Relaxed structures: BaPbZr2O6

Biaxial strain was applied to BaPbZr2O6 in the (100) plane. Positive strain is tensile. The atoms and the rest of the lattice relaxed, so that the only stress is the imposed one.

BaPbZr2O6 (Amm2), -1% biaxial strain in the (100) plane, relaxed in PBEsol (VASP):
{"group": "Amm2", "cell": {"a": 8.367, "b": 5.823, "c": 5.892}, "sites": [["Ba", "2a", 0, 0, 0.0046], ["O", "2a", 0, 0, 0.4921], ["O", "2b", 0.5, 0, 0.4659], ["O", "8f", 0.2481, 0.2388, 0.2315], ["Pb", "2b", 0.5, 0, 0.0642], ["Zr", "4c", 0.2503, 0, 0.5035]]}

BaPbZr2O6 (Amm2), -2% biaxial strain in the (100) plane, relaxed in PBEsol (VASP):
{"group": "Amm2", "cell": {"a": 8.417, "b": 5.764, "c": 5.833}, "sites": [["Ba", "2a", 0, 0, 0.0033], ["O", "2a", 0, 0, 0.4945], ["O", "2b", 0.5, 0, 0.4685], ["O", "8f", 0.248, 0.2379, 0.2315], ["Pb", "2b", 0.5, 0, 0.0614], ["Zr", "4c", 0.2504, 0, 0.503]]}

BaPbZr2O6 (Amm2), -3% biaxial strain in the (100) plane, relaxed in PBEsol (VASP):
{"group": "Amm2", "cell": {"a": 8.469, "b": 5.705, "c": 5.773}, "sites": [["Ba", "2a", 0, 0, 0.0027], ["O", "2a", 0, 0, 0.4965], ["O", "2b", 0.5, 0, 0.471], ["O", "8f", 0.2479, 0.2368, 0.2313], ["Pb", "2b", 0.5, 0, 0.0586], ["Zr", "4c", 0.2505, 0, 0.5029]]}

BaPbZr2O6 (Amm2), -3% biaxial strain in the (100) plane, other dimensions held, relaxed in PBEsol (VASP):
{"group": "Amm2", "cell": {"a": 8.317, "b": 5.705, "c": 5.773}, "sites": [["Ba", "2a", 0, 0, 0.0027], ["O", "2a", 0, 0, 0.4952], ["O", "2b", 0.5, 0, 0.4688], ["O", "8f", 0.2483, 0.2371, 0.2325], ["Pb", "2b", 0.5, 0, 0.0548], ["Zr", "4c", 0.2508, 0, 0.5041]]}
